Computed properties of ScTaFeGe2 (C2/m)

ScTaFeGe2 was derived from ScZrFeGe2 (C2/m) by replacing Zr by Ta.

How was it computed?
The DFT code relaxed the cell in r2SCAN, with the DFT code's soft PAW datasets, plane waves to 500 eV, Gaussian smearing of 0.1 eV. A copy was also relaxed with the hybrid HSE06 and PBEsol.

Computing times, on virtual CPUs of a shared AMD EPYC server
Method | k-points | One run
r2SCAN | 10×10×4 | 2.2 min on 1 CPU
PBEsol | 10×10×4 | 1.7 min on 1 CPU
r2SCAN+rVV10 | 10×10×4 | 88 s on 1 CPU
HSE03 | 10×10×4 | 86 s on 12 CPUs
HSE06 | 10×10×4 | 70 s on 12 CPUs
One run is the wall time to compute the 10-atom cell from scratch, at fixed geometry with those k-points, plus any analysis of its bands, orbitals and charges, which differs between methods.

The properties listed below are for a state with no moment on Fe. HSE06 tends to make a metal's bands too wide and its moments too large, so a GGA is often nearer to measurement. The density of states is a broadened average over interpolated bands, and can be 20% or more from the value at the Fermi level itself.

Where are the atoms?
The crystal is monoclinic (C2/m). Its primitive cell in JSON:
{"lattice_angstrom": [[4.8019, -1.9933, 0.0003], [4.8019, 1.9933, 0.0003], [-4.4096, 0.0, 8.179]], "species": ["Sc", "Sc", "Fe", "Fe", "Ge", "Ge", "Ge", "Ge", "Ta", "Ta"], "fractional": [[0.0001, 0.0001, 0.1722], [0.9999, 0.9999, 0.8278], [0.277, 0.277, 0.1309], [0.723, 0.723, 0.8691], [0.348, 0.348, 0.9208], [0.652, 0.652, 0.0792], [0.478, 0.478, 0.627], [0.522, 0.522, 0.373], [0.1774, 0.1774, 0.5918], [0.8226, 0.8226, 0.4082]]}

What does the calculation predict?
Formation energy (eV/atom): r2SCAN gives −0.376, HSE06 gives −0.279, PBEsol gives −0.521
Volume per atom (Å³): r2SCAN gives 15.66, HSE06 gives 15.58, PBEsol gives 15.40
Bulk modulus (GPa): r2SCAN gives 162, PBEsol gives 164
Density of states at E_F (states/eV per atom): r2SCAN gives 0.36, HSE06 gives 0.18, PBEsol gives 0.46

It has no band gap in r2SCAN, and the states at the Fermi level are mainly Fe d and Ta d. It has none in HSE03 or HSE06 either.

What is known of its stability?
At 0 K, PBEsol finds no imaginary vibration at the zone centre.